Relaxed structures: SnCl4

Biaxial strain was applied to SnCl4 in the (001) plane. Positive strain is tensile. The atoms and the rest of the lattice relaxed, so that the only stress is the imposed one.

SnCl4 (P2/c), relaxed in r2SCAN+D3(BJ) (VASP):
{"group": "P2/c", "cell": {"a": 6.306, "b": 7.192, "c": 6.182, "beta": 108.67}, "sites": [["Cl", "4g", 0.2279, 0.1113, 0.9889], ["Cl", "4g", 0.2603, 0.3653, 0.4819], ["Sn", "2e", 0, 0.1616, 0.25]]}

SnCl4 (P2/c), +0.8% biaxial strain in the (001) plane, relaxed in r2SCAN+D3(BJ) (VASP):
{"group": "P2/c", "cell": {"a": 6.357, "b": 7.25, "c": 6.175, "beta": 109.08}, "sites": [["Cl", "4g", 0.2268, 0.1103, 0.9906], ["Cl", "4g", 0.2594, 0.3632, 0.4833], ["Sn", "2e", 0, 0.1609, 0.25]]}

SnCl4 (P2/c), +0.8% biaxial strain in the (001) plane, relaxed in PBE+D3(BJ) (VASP):
{"group": "P2/c", "cell": {"a": 6.4, "b": 7.32, "c": 6.212, "beta": 108.8}, "sites": [["Cl", "4g", 0.2269, 0.1103, 0.989], ["Cl", "4g", 0.2596, 0.3624, 0.4824], ["Sn", "2e", 0, 0.161, 0.25]]}

SnCl4 (P2/c), +1.6% biaxial strain in the (001) plane, relaxed in r2SCAN+D3(BJ) (VASP):
{"group": "P2/c", "cell": {"a": 6.407, "b": 7.307, "c": 6.168, "beta": 109.47}, "sites": [["Cl", "4g", 0.2256, 0.1094, 0.9922], ["Cl", "4g", 0.2584, 0.3611, 0.4849], ["Sn", "2e", 0, 0.1603, 0.25]]}

SnCl4 (P2/c), +1.6% biaxial strain in the (001) plane, relaxed in PBE+D3(BJ) (VASP):
{"group": "P2/c", "cell": {"a": 6.45, "b": 7.378, "c": 6.204, "beta": 109.28}, "sites": [["Cl", "4g", 0.2259, 0.1093, 0.9912], ["Cl", "4g", 0.2585, 0.3602, 0.4846], ["Sn", "2e", 0, 0.1603, 0.25]]}

SnCl4 (P2/c), +2.4% biaxial strain in the (001) plane, relaxed in r2SCAN+D3(BJ) (VASP):
{"group": "P2/c", "cell": {"a": 6.458, "b": 7.365, "c": 6.161, "beta": 109.83}, "sites": [["Cl", "4g", 0.2245, 0.1084, 0.9939], ["Cl", "4g", 0.2571, 0.359, 0.4864], ["Sn", "2e", 0, 0.1597, 0.25]]}

SnCl4 (P2/c), +2.4% biaxial strain in the (001) plane, relaxed in PBE+D3(BJ) (VASP):
{"group": "P2/c", "cell": {"a": 6.501, "b": 7.436, "c": 6.197, "beta": 109.64}, "sites": [["Cl", "4g", 0.2248, 0.1083, 0.9928], ["Cl", "4g", 0.2573, 0.3581, 0.4863], ["Sn", "2e", 0, 0.1597, 0.25]]}

SnCl4 (P2/c), +2.4% biaxial strain in the (001) plane, other dimensions held, relaxed in r2SCAN+D3(BJ) (VASP):
{"group": "P2/c", "cell": {"a": 6.458, "b": 7.365, "c": 6.198, "beta": 109.08}, "sites": [["Cl", "4g", 0.2231, 0.1086, 0.9908], ["Cl", "4g", 0.2561, 0.3583, 0.4812], ["Sn", "2e", 0, 0.1587, 0.25]]}

SnCl4 (P2/c), +2.4% biaxial strain in the (001) plane, other dimensions held, relaxed in PBE+D3(BJ) (VASP):
{"group": "P2/c", "cell": {"a": 6.501, "b": 7.436, "c": 6.234, "beta": 108.79}, "sites": [["Cl", "4g", 0.2232, 0.1085, 0.9894], ["Cl", "4g", 0.2562, 0.3574, 0.4806], ["Sn", "2e", 0, 0.1588, 0.25]]}
